Crystal record: Sr4Sb4Bi3P (I4mm)

Sr4Sb4Bi3P was built from SrSnP (P4/nmm) by replacing Sn by Sb, then replacing 75% of the P by Bi in an ordered pattern.

r2SCAN: meta-GGA DFT (VASP), gave the structure
PBEsol: plane-wave DFT (VASP), relaxed for itself
MACE-MPA-0: machine-learned potential, relaxed for itself

Computing times, on virtual CPUs of a shared server
Method | k-points | One run
r2SCAN (VASP) | 5×5×5 | not given
r2SCAN (GPAW) | 5×5×5 | 35 min on 8 CPUs
PBEsol (VASP) | 5×5×5 | not given
LAK (VASP) | 5×5×5 | not given
MACE-MPA-0 | n/a | under 1 s on 1 CPU
One run is the wall time to compute the 12-atom cell from scratch, at fixed geometry with those k-points, plus any analysis of its bands, orbitals and charges, which differs between methods.

A machine-learned potential finds that this structure, once disturbed, distorts and gains at least 85 meV per atom. The density of states is a broadened average over interpolated bands, and can be 20% or more from the value at the Fermi level itself. The formation energy's elemental references include orthorhombic P.

Method | Formation energy (eV/atom) | Volume per atom (Å³) | Density of states within 0.4 eV of E_F (states/eV per atom)
r2SCAN | −0.603 | 34.69 | 0.31
PBEsol | −0.482 | 33.32 | 0.37
MACE-MPA-0 | −0.496 | 34.92 | n/a

It has no band gap in r2SCAN, and the states at the Fermi level are mainly Sb p and Bi p.

At 0 K, MACE-MPA-0 finds it unstable, with imaginary vibration at the zone centre (down to 84i cm⁻¹).

data_Sr4Sb4Bi3P
_symmetry_space_group_name_H-M 'I4mm'
_symmetry_Int_Tables_number 107
_cell_length_a 6.634
_cell_length_b 6.634
_cell_length_c 18.918
_cell_angle_alpha 90
_cell_angle_beta 90
_cell_angle_gamma 90
loop_
_atom_site_label
_atom_site_fract_x
_atom_site_fract_y
_atom_site_fract_z
Bi1 0 0.5 0.4149
Bi2 0 0 0.0834
P1 0 0 0.5911
Sr1 0 0.5 0.0942
Sr2 0 0 0.8934
Sr3 0 0 0.4272
Sb1 0 0 0.2364
Sb2 0 0 0.7205
Sb3 0 0.5 0.2649